Tetragonal Fe2CoNi from first principles

This crystal was built from Fe2CoPd (P4/mmm; itself made from CoFe by substitution) by replacing Pd by Ni.

Method
Structure relaxed by PBEsol in our DFT code. Also run on that structure: r2SCAN+rVV10 (VASP). Relaxed separately: the machine-learned potential PET-OMat-S and PBE (GPAW).

Computing times, on virtual CPUs of a shared Intel Xeon (Granite Rapids) server
Method | k-points | One run
PBEsol (our DFT code) | 10×10×10 | 2.2 min on 1 CPU
PBE (GPAW) | 10×10×10 | not given
r2SCAN+rVV10 (VASP) | 10×10×10 | not given
PET-OMat-S | n/a | under 1 s on 1 CPU
One run is the wall time to compute the 4-atom cell from scratch, at fixed geometry with those k-points, plus any analysis of its bands, orbitals and charges, which differs between methods.

The density of states is a broadened average over interpolated bands, and can be 20% or more from the value at the Fermi level itself. The Fermi velocity is from interpolated bands, which at times puts it 10 to 20% too low. Bulk Fe2CoNi was computed with parallel spins. At its relaxed geometry under PBEsol, one antiparallel start ends about 60 meV per magnetic atom higher, and no other order was tried.

Structure
The crystal is tetragonal, P4/mmm (No. 123), with a = 3.563 Å, c = 3.403 Å. Its sites are Fe 2f (0, 1/2, 0); Co 1d (1/2, 1/2, 1/2); Ni 1b (0, 0, 1/2).

Stability
At 0 K, PBEsol finds no imaginary vibration at the zone centre.

Properties
Property | PBEsol | PET-OMat-S | r2SCAN+rVV10 | PBE
Formation energy (eV/atom) | 0.007 | −0.009 | n/a | n/a
Spin moment per atom (μB) | 1.78 | n/a | 1.97 | 1.90
Volume per atom (Å³) | 10.80 | 11.38 | n/a | 11.47
Bulk modulus (GPa) | n/a | 168 | n/a | n/a
Density of states at E_F (states/eV per atom) | 1.11 | n/a | 0.90 | 1.05
Highest phonon at Γ (cm⁻¹) | 316 | 293 | n/a | n/a
Mean Fermi velocity (10⁵ m/s) | 3.1 | n/a | 3.7 | 3.2

It has no band gap in PBEsol, and the states at the Fermi level are mainly Fe d and Co d.